Relaxed structures: Y8GaTe4S3

One point defect at a time was put into Y8GaTe4S3: Y vacancy (3-fold site); N interstitial. The perfect cell has 32 atoms. Its lattice was held, and the atoms relaxed.

Y8GaTe4S3 (R-3m), relaxed in r2SCAN:
{"group": "R-3m", "cell": {"a": 8.241, "c": 21.045}, "sites": [["Ga", "3a", 0, 0, 0], ["S", "9e", 0, 0.5, 0], ["Te", "3b", 0, 0, 0.5], ["Te", "9d", 0, 0.5, 0.5], ["Y", "6c", 0, 0, 0.2646], ["Y", "18h", 0.0009, 0.5004, 0.7377]]}

Y8GaTe4S3 (R-3m), relaxed in PBEsol:
{"group": "R-3m", "cell": {"a": 8.109, "c": 20.825}, "sites": [["Ga", "3a", 0, 0, 0], ["S", "9e", 0, 0.5, 0], ["Te", "3b", 0, 0, 0.5], ["Te", "9d", 0, 0.5, 0.5], ["Y", "6c", 0, 0, 0.2646], ["Y", "18h", 0.002, 0.501, 0.262]]}

A neutral Y vacancy (3-fold site) in Y8GaTe4S3 (R-3m), 32-atom cell, relaxed in r2SCAN:
{"group": "R3m", "cell": {"a": 8.241, "c": 42.09}, "sites": [["Ga", "3a", 0, 0, 0.4993], ["Ga", "3a", 0, 0, 0.9994], ["S", "9b", 0.0015, 0.5008, 0.0002], ["S", "9b", 0.0145, 0.5072, 0.501], ["Te", "3a", 0, 0, 0.2492], ["Te", "3a", 0, 0, 0.7497], ["Te", "9b", 0.0043, 0.5022, 0.7498], ["Te", "9b", 0.0067, 0.5033, 0.25], ["Y", "3a", 0, 0, 0.3696], ["Y", "3a", 0, 0, 0.6329], ["Y", "3a", 0, 0, 0.8714], ["Y", "9b", 0.0003, 0.5001, 0.8678], ["Y", "9b", 0.0016, 0.5008, 0.6308], ["Y", "9b", 0.0018, 0.5009, 0.1295], ["Y", "9b", 0.1683, 0.3366, 0.703]]}

A neutral Y vacancy (3-fold site) in Y8GaTe4S3 (R-3m), 32-atom cell, relaxed in PBEsol:
{"group": "R3m", "cell": {"a": 8.109, "c": 41.649}, "sites": [["Ga", "3a", 0, 0, 0.4993], ["Ga", "3a", 0, 0, 0.9995], ["S", "9b", 0.0019, 0.501, 0.0003], ["S", "9b", 0.0108, 0.5054, 0.5005], ["Te", "3a", 0, 0, 0.2493], ["Te", "3a", 0, 0, 0.7496], ["Te", "9b", 0.0067, 0.5033, 0.25], ["Te", "9b", 0.0071, 0.5036, 0.7501], ["Y", "3a", 0, 0, 0.3697], ["Y", "3a", 0, 0, 0.633], ["Y", "3a", 0, 0, 0.8707], ["Y", "9b", 0.0033, 0.5016, 0.868], ["Y", "9b", 0.1667, 0.3334, 0.7031], ["Y", "9b", 0.1673, 0.3347, 0.4628], ["Y", "9b", 0.1675, 0.3349, 0.964]]}

A neutral N interstitial in Y8GaTe4S3 (R-3m), 32-atom cell, relaxed in r2SCAN:
33
Lattice="-4.1203 7.1366 0 4.1203 7.1366 0 4.1203 2.3789 -14.0299" pbc="T T T"
S 2.112 13.054 -13.996
Y 4.184 11.858 -12.612
Y 4.147 4.718 -12.539
Y 2.089 8.309 -12.548
Y 6.228 8.322 -12.539
Te 4.158 7.115 -10.582
Te 2.114 10.699 -10.566
Te 4.152 14.23 -10.566
Te 2.074 3.561 -10.52
Y 2.108 6.002 -8.56
Y 4.097 9.446 -8.56
Y 0.084 9.467 -8.586
Y 2.081 13.072 -8.546
S 2.136 1.393 -7.117
S 3.982 4.591 -7.117
Ga 0.051 4.728 -7.091
S 2.114 8.295 -6.992
N 2.47 12.847 -6.372
Y 4.59 6.865 -5.661
Y -0.047 7.065 -5.546
Y 2.099 10.782 -5.546
Y 2.06 3.568 -5.446
Te 2.172 5.97 -3.558
Te 4.156 9.407 -3.558
Te 0.055 9.484 -3.529
Te -1.958 5.888 -3.288
Y 0.122 4.687 -1.453
Y -2.02 8.335 -1.47
Y 2.1 8.303 -1.5
Y 0.012 11.855 -1.47
S -1.998 3.556 -0.012
Ga -4.08 7.113 -0.009
S 0.042 7.089 -0.012

A neutral N interstitial in Y8GaTe4S3 (R-3m), 32-atom cell, relaxed in PBEsol:
33
Lattice="-4.0544 7.0224 0 4.0544 7.0224 0 4.0544 2.3408 -13.883" pbc="T T T"
S 2.08 12.844 -13.847
Y 4.124 11.664 -12.48
Y 4.079 4.668 -12.401
Y 2.076 8.165 -12.411
Y 6.106 8.179 -12.401
Te 4.089 7.002 -10.464
Te 2.083 10.533 -10.462
Te 4.083 13.997 -10.462
Te 2.049 3.498 -10.407
Y 2.081 5.907 -8.478
Y 0.101 9.305 -8.483
Y 4.033 9.289 -8.478
Y 2.037 12.869 -8.469
S 2.096 1.356 -7.054
S 3.928 4.529 -7.054
Ga 0.046 4.655 -7.001
S 2.108 8.146 -6.899
N 2.42 12.648 -6.297
Y 4.494 6.769 -5.598
Y -0.044 6.992 -5.482
Y 2.032 10.587 -5.482
Y 2.056 3.494 -5.385
Te 2.139 5.883 -3.525
Te 0.054 9.332 -3.474
Te 4.083 9.251 -3.525
Te -1.929 5.795 -3.267
Y -1.977 8.211 -1.464
Y 2.051 8.179 -1.489
Y 0.01 11.651 -1.464
Y 0.118 4.614 -1.444
S -1.968 3.5 -0.018
Ga -4.015 7 -0.004
S 0.039 6.977 -0.018
